Computed properties of CuScSn2O6 (R3)

CuScSn2O6 was derived from CuAlSn2O6 (R3; itself made from CdSnO3 by substitution) by replacing Al by Sc.

Method
The geometry is from PBE (VASP, 520 eV cutoff) under symmetry constraints. Single-point runs followed with local-orbital LDA+U (GPAW; U = 5.0 eV on Cu 3d). Values from the machine-learned potential MACE-MPA-0 follow a separate relaxation.

Computing times, on virtual CPUs of a shared server
Method | k-points | One run
PBE (VASP) | 7×7×7 | not given
LDA+U (GPAW) | 7×7×7 | 11 min on 2 CPUs
MACE-MPA-0 | n/a | under 1 s on 1 CPU
One run is the wall time to compute the 10-atom cell from scratch, at fixed geometry with those k-points, plus any analysis of its bands, orbitals and charges, which differs between methods.

Structure
{"space_group": "R3 (No. 146, hexagonal axes)", "abc_angstrom": [5.411, 5.411, 14.829], "angles": [90, 90, 120], "sites": [["O", "9b", 0.3581, 0.3038, 0.0814], ["O", "9b", 0.0047, 0.3211, 0.2383], ["Sc", "3a", 0, 0, 0.6421], ["Cu", "3a", 0, 0, 0.4003], ["Sn", "3a", 0, 0, 0.1524], ["Sn", "3a", 0, 0, 0.8461]]}

Sc has 6 O at 2.10 to 2.24 Å; Cu has 3 O at 2.05 Å; Sn has 6 O at 2.06 to 2.16 Å.

Properties
Band gap (eV): PBE gives 0.00, LDA+U gives 0.52
Formation energy (eV/atom): PBE gives −1.831, MACE-MPA-0 gives −1.977
Volume per atom (Å³): PBE gives 12.53, MACE-MPA-0 gives 12.49
Bulk modulus (GPa): MACE-MPA-0 gives 131
Harmonic-mean electron mass (m_e): LDA+U gives 0.276

It has no band gap in PBE. The force field rigid-ion Morse disagrees on the volume per atom, giving 11.57 Å³.

Stability
At 0 K, MACE-MPA-0 finds no imaginary vibration in a supercell of 80 atoms.